Relaxed structures: Pb2HfTiO6

Hydrostatic pressure was applied to Pb2HfTiO6. The atoms and the lattice relaxed at each pressure.

Pb2HfTiO6 (Imm2), relaxed in PBEsol (our DFT code):
{"group": "Imm2", "cell": {"a": 5.389, "b": 5.409, "c": 9.619}, "sites": [["Hf", "2a", 0, 0, 0.1047], ["O", "4c", 0.2409, 0.5, 0.757], ["O", "8e", 0.2261, 0.2538, 0.9974], ["Pb", "2a", 0, 0, 0.6257], ["Pb", "2b", 0, 0.5, 0.3704], ["Ti", "2b", 0, 0.5, 0.8956]]}

Pb2HfTiO6 (Imm2), relaxed in MS0 (VASP):
{"group": "Imm2", "cell": {"a": 5.402, "b": 5.434, "c": 9.658}, "sites": [["Hf", "2a", 0, 0, 0.105], ["O", "4c", 0.2424, 0.5, 0.7555], ["O", "8e", 0.225, 0.2536, 0.9979], ["Pb", "2a", 0, 0, 0.6256], ["Pb", "2b", 0, 0.5, 0.3713], ["Ti", "2b", 0, 0.5, 0.8956]]}

Pb2HfTiO6 (Imm2), relaxed in HSE06 (our DFT code):
{"group": "Imm2", "cell": {"a": 5.387, "b": 5.431, "c": 9.66}, "sites": [["Hf", "2a", 0, 0, 0.1049], ["O", "4c", 0.2402, 0.5, 0.7576], ["O", "8e", 0.2261, 0.2537, 0.9974], ["Pb", "2a", 0, 0, 0.6233], ["Pb", "2b", 0, 0.5, 0.3725], ["Ti", "2b", 0, 0.5, 0.8948]]}

Pb2HfTiO6 (Imm2), relaxed in HISS+SOC (our DFT code):
{"group": "Imm2", "cell": {"a": 5.345, "b": 5.401, "c": 9.626}, "sites": [["Hf", "2a", 0, 0, 0.1053], ["O", "4c", 0.24, 0.5, 0.7578], ["O", "8e", 0.228, 0.2536, 0.9973], ["Pb", "2a", 0, 0, 0.6231], ["Pb", "2b", 0, 0.5, 0.3724], ["Ti", "2b", 0, 0.5, 0.8944]]}

Pb2HfTiO6 (started in Imm2), at 4 GPa, relaxed in PBEsol (our DFT code):
{"group": "Cm", "cell": {"a": 10.916, "b": 5.34, "c": 5.336, "beta": 119.23}, "sites": [["Hf", "2a", 0.1044, 0, 0.2944], ["O", "4b", 0.2567, 0.2594, 0.4482], ["O", "4b", 0.4968, 0.2714, 0.4407], ["O", "4b", 0.4975, 0.2714, 0.933], ["Pb", "2a", 0.1296, 0.5, 0.8182], ["Pb", "2a", 0.367, 0, 0.0557], ["Ti", "2a", 0.3968, 0.5, 0.587]]}

Pb2HfTiO6 (Imm2), at 4 GPa, relaxed in r2SCAN (our DFT code):
{"group": "Imm2", "cell": {"a": 5.353, "b": 5.362, "c": 9.566}, "sites": [["Hf", "2a", 0, 0, 0.1044], ["O", "4c", 0.2407, 0.5, 0.7567], ["O", "8e", 0.2286, 0.2539, 0.9973], ["Pb", "2a", 0, 0, 0.6283], ["Pb", "2b", 0, 0.5, 0.3682], ["Ti", "2b", 0, 0.5, 0.8963]]}

Pb2HfTiO6 (started in Imm2), at 4 GPa, relaxed in HSE06 (our DFT code):
{"group": "Cm", "cell": {"a": 10.968, "b": 5.34, "c": 5.36, "beta": 119.25}, "sites": [["Hf", "2a", 0.3953, 0, 0.7054], ["O", "4b", 0.0028, 0.2717, 0.5587], ["O", "4b", 0.0029, 0.2717, 0.0671], ["O", "4b", 0.2428, 0.26, 0.5529], ["Pb", "2a", 0.1307, 0, 0.9407], ["Pb", "2a", 0.373, 0.5, 0.183], ["Ti", "2a", 0.104, 0.5, 0.4141]]}

Pb2HfTiO6 (started in Imm2), at 4 GPa, relaxed in HISS+SOC (our DFT code):
{"group": "Cm", "cell": {"a": 10.93, "b": 5.303, "c": 5.336, "beta": 119.22}, "sites": [["Hf", "2a", 0.3949, 0, 0.7049], ["O", "4b", 0.0029, 0.2701, 0.067], ["O", "4b", 0.003, 0.2701, 0.559], ["O", "4b", 0.2426, 0.2602, 0.5524], ["Pb", "2a", 0.1303, 0, 0.9405], ["Pb", "2a", 0.3736, 0.5, 0.1838], ["Ti", "2a", 0.1044, 0.5, 0.4145]]}

Pb2HfTiO6 (started in Imm2), at 8 GPa, relaxed in PBEsol (our DFT code):
{"group": "Cm", "cell": {"a": 10.812, "b": 5.298, "c": 5.271, "beta": 119.14}, "sites": [["Hf", "2a", 0.104, 0, 0.2941], ["O", "4b", 0.2565, 0.2597, 0.4487], ["O", "4b", 0.4965, 0.2691, 0.4405], ["O", "4b", 0.4975, 0.2691, 0.9326], ["Pb", "2a", 0.1331, 0.5, 0.8211], ["Pb", "2a", 0.3641, 0, 0.0523], ["Ti", "2a", 0.3978, 0.5, 0.5882]]}

Pb2HfTiO6 (started in Imm2), at 8 GPa, relaxed in MS0 (VASP):
{"group": "Cm", "cell": {"a": 10.864, "b": 5.308, "c": 5.302, "beta": 119.16}, "sites": [["Hf", "2a", 0.1042, 0, 0.2943], ["O", "4b", 0.2552, 0.2583, 0.4472], ["O", "4b", 0.497, 0.2704, 0.4408], ["O", "4b", 0.498, 0.2703, 0.9335], ["Pb", "2a", 0.1326, 0.5, 0.8205], ["Pb", "2a", 0.365, 0, 0.0534], ["Ti", "2a", 0.3975, 0.5, 0.5882]]}

Pb2HfTiO6 (started in Imm2), at 8 GPa, relaxed in r2SCAN (our DFT code):
{"group": "Cm", "cell": {"a": 10.865, "b": 5.312, "c": 5.3, "beta": 119.19}, "sites": [["Hf", "2a", 0.1041, 0, 0.294], ["O", "4b", 0.2565, 0.2596, 0.4466], ["O", "4b", 0.4971, 0.2693, 0.4412], ["O", "4b", 0.4972, 0.2693, 0.9329], ["Pb", "2a", 0.1315, 0.5, 0.8213], ["Pb", "2a", 0.3654, 0, 0.0553], ["Ti", "2a", 0.3973, 0.5, 0.5872]]}

Pb2HfTiO6 (started in Imm2), at 8 GPa, relaxed in HSE06 (our DFT code):
{"group": "Cm", "cell": {"a": 10.866, "b": 5.298, "c": 5.297, "beta": 119.16}, "sites": [["Hf", "2a", 0.1045, 0, 0.2944], ["O", "4b", 0.257, 0.2603, 0.4471], ["O", "4b", 0.4969, 0.2696, 0.9324], ["O", "4b", 0.497, 0.2696, 0.4414], ["Pb", "2a", 0.1302, 0.5, 0.8199], ["Pb", "2a", 0.3666, 0, 0.0563], ["Ti", "2a", 0.397, 0.5, 0.587]]}

Pb2HfTiO6 (Imm2), at 8 GPa, relaxed in HISS+SOC (our DFT code):
{"group": "Imm2", "cell": {"a": 5.265, "b": 5.278, "c": 9.461}, "sites": [["Hf", "2a", 0, 0, 0.1049], ["O", "4c", 0.2396, 0.5, 0.7572], ["O", "8e", 0.2318, 0.2543, 0.9969], ["Pb", "2a", 0, 0, 0.6293], ["Pb", "2b", 0, 0.5, 0.3672], ["Ti", "2b", 0, 0.5, 0.8965]]}

Pb2HfTiO6 (started in Imm2), at 12 GPa, relaxed in PBEsol (our DFT code):
{"group": "Cm", "cell": {"a": 10.72, "b": 5.26, "c": 5.213, "beta": 119.06}, "sites": [["Hf", "2a", 0.1036, 0, 0.2937], ["O", "4b", 0.2563, 0.2601, 0.4485], ["O", "4b", 0.4963, 0.267, 0.4406], ["O", "4b", 0.4974, 0.267, 0.9322], ["Pb", "2a", 0.1362, 0.5, 0.8243], ["Pb", "2a", 0.3615, 0, 0.0499], ["Ti", "2a", 0.3988, 0.5, 0.589]]}

Pb2HfTiO6 (started in Imm2), at 12 GPa, relaxed in MS0 (VASP):
{"group": "Cm", "cell": {"a": 10.776, "b": 5.268, "c": 5.247, "beta": 119.1}, "sites": [["Hf", "2a", 0.1039, 0, 0.2939], ["O", "4b", 0.2552, 0.2586, 0.4467], ["O", "4b", 0.497, 0.2683, 0.4409], ["O", "4b", 0.4978, 0.2682, 0.9332], ["Pb", "2a", 0.1355, 0.5, 0.8238], ["Pb", "2a", 0.3624, 0, 0.0512], ["Ti", "2a", 0.3984, 0.5, 0.5889]]}

Pb2HfTiO6 (started in Imm2), at 12 GPa, relaxed in r2SCAN (our DFT code):
{"group": "Cm", "cell": {"a": 10.774, "b": 5.274, "c": 5.244, "beta": 119.12}, "sites": [["Hf", "2a", 0.1038, 0, 0.2937], ["O", "4b", 0.2563, 0.2599, 0.4465], ["O", "4b", 0.497, 0.2674, 0.4413], ["O", "4b", 0.4971, 0.2674, 0.9326], ["Pb", "2a", 0.1344, 0.5, 0.8241], ["Pb", "2a", 0.363, 0, 0.0528], ["Ti", "2a", 0.3981, 0.5, 0.5881]]}

Pb2HfTiO6 (started in Imm2), at 12 GPa, relaxed in HSE06 (our DFT code):
{"group": "Cm", "cell": {"a": 10.775, "b": 5.261, "c": 5.241, "beta": 119.09}, "sites": [["Hf", "2a", 0.1042, 0, 0.2941], ["O", "4b", 0.2567, 0.2605, 0.447], ["O", "4b", 0.4967, 0.2677, 0.4413], ["O", "4b", 0.4968, 0.2677, 0.9321], ["Pb", "2a", 0.1331, 0.5, 0.8227], ["Pb", "2a", 0.3642, 0, 0.0539], ["Ti", "2a", 0.3979, 0.5, 0.5879]]}

Pb2HfTiO6 (Imm2), at 12 GPa, relaxed in HISS+SOC (our DFT code):
{"group": "Imm2", "cell": {"a": 5.226, "b": 5.231, "c": 9.391}, "sites": [["Hf", "2a", 0, 0, 0.7054], ["O", "4d", 0, 0.2606, 0.5531], ["O", "8e", 0.2454, 0.2665, 0.3132], ["Pb", "2a", 0, 0, 0.1781], ["Pb", "2b", 0, 0.5, 0.9451], ["Ti", "2b", 0, 0.5, 0.4127]]}
